Trigonal ZrMoN2 from first principles

The starting structure is that of NbN (Fm-3m), with Nb replaced by equal parts of Zr and Mo in one ordered arrangement.

PBE: plane-wave DFT (VASP), gave the structure

Computing times, on virtual CPUs of a shared server
Method | k-points | One run
PBE (VASP) | 14×14×14 | 2.1 min on 1 CPU
r2SCAN (VASP) | 14×14×14 | 8.5 min on 1 CPU
One run is the wall time to compute the 4-atom cell from scratch, at fixed geometry with those k-points, plus any analysis of its bands, orbitals and charges, which differs between methods.

A machine-learned potential finds that this structure, once disturbed, distorts and gains at least 19 meV per atom. The density of states is a broadened average over interpolated bands, and can be 20% or more from the value at the Fermi level itself. The Fermi velocity is from interpolated bands, which at times puts it 10 to 20% too low.

The crystal is trigonal (R-3m). Its primitive cell in POSCAR format:
ZrMoN2
1.0
-2.7696 0 1.599
2.7696 0 1.599
0.9232 5.0123 -1.599
N Zr Mo
2 1 1
Direct
0.5016 0.2508 0.7524
0.4984 0.7492 0.2476
0 0.5 0.5
0 0 0

Property | PBE
Formation energy (eV/atom) | −0.940
Volume per atom (Å³) | 11.10
Density of states at E_F (states/eV per atom) | 0.54
Mean Fermi velocity (10⁵ m/s) | 4.8

It has no band gap in PBE, and the states at the Fermi level are mainly Mo d. The machine-learned potential SevenNet-0 has no result, as it relaxes the parent to another structure.